Relaxed structures: HfO2

In HfO2, every O atom was replaced by S or Se. Each began in the structure of HfO2, and the atoms and the lattice relaxed within its symmetry.

HfO2 (P21/c), relaxed in vdW-DF3-opt2 (Quantum ESPRESSO):
{"group": "P2_1/c", "cell": {"a": 5.109, "b": 5.195, "c": 5.277, "beta": 99.39}, "sites": [["Hf", "4e", 0.2231, 0.0418, 0.2922], ["O", "4e", 0.0536, 0.7415, 0.5191], ["O", "4e", 0.427, 0.1603, 0.6614]]}

HfO2 (P21/c), relaxed in r2SCAN+D3(BJ)-ATM (our DFT code):
{"group": "P2_1/c", "cell": {"a": 5.102, "b": 5.18, "c": 5.279, "beta": 99.4}, "sites": [["Hf", "4e", 0.2235, 0.0417, 0.2918], ["O", "4e", 0.0526, 0.742, 0.5206], ["O", "4e", 0.4285, 0.1634, 0.6585]]}

HfS2 (P21/c), relaxed in r2SCAN (our DFT code):
{"group": "P2_1/c", "cell": {"a": 6.101, "b": 6.361, "c": 6.337, "beta": 99.36}, "sites": [["Hf", "4e", 0.2136, 0.0577, 0.2996], ["S", "4e", 0.0706, 0.7317, 0.5067], ["S", "4e", 0.4191, 0.1384, 0.6793]]}

HfS2 (P21/c), relaxed in r2SCAN+D3(BJ)-ATM (our DFT code):
{"group": "P2_1/c", "cell": {"a": 6.062, "b": 6.354, "c": 6.291, "beta": 99.14}, "sites": [["Hf", "4e", 0.2135, 0.0573, 0.3007], ["S", "4e", 0.0721, 0.7302, 0.505], ["S", "4e", 0.417, 0.1337, 0.6846]]}

HfSe2 (P21/c), relaxed in vdW-DF3-opt2 (Quantum ESPRESSO):
{"group": "P2_1/c", "cell": {"a": 6.293, "b": 6.712, "c": 6.537, "beta": 97.98}, "sites": [["Hf", "4e", 0.2125, 0.0582, 0.3063], ["Se", "4e", 0.0789, 0.7233, 0.4983], ["Se", "4e", 0.4106, 0.1209, 0.6989]]}

HfSe2 (P21/c), relaxed in LDA (VASP):
{"group": "P2_1/c", "cell": {"a": 6.178, "b": 6.593, "c": 6.464, "beta": 97.84}, "sites": [["Hf", "4e", 0.2095, 0.0593, 0.3049], ["Se", "4e", 0.0823, 0.7227, 0.4992], ["Se", "4e", 0.4125, 0.1246, 0.6943]]}

HfSe2 (P21/c), relaxed in r2SCAN+D3(BJ)-ATM (our DFT code):
{"group": "P2_1/c", "cell": {"a": 6.341, "b": 6.677, "c": 6.574, "beta": 98.65}, "sites": [["Hf", "4e", 0.2136, 0.0579, 0.3034], ["Se", "4e", 0.0741, 0.7273, 0.5016], ["Se", "4e", 0.4142, 0.1282, 0.69]]}

HfSe2 (P21/c), relaxed in WC (SIESTA):
{"group": "P2_1/c", "cell": {"a": 6.272, "b": 6.684, "c": 6.525, "beta": 98.08}, "sites": [["Hf", "4e", 0.2128, 0.0588, 0.3044], ["Se", "4e", 0.0793, 0.7243, 0.499], ["Se", "4e", 0.4112, 0.1219, 0.6969]]}
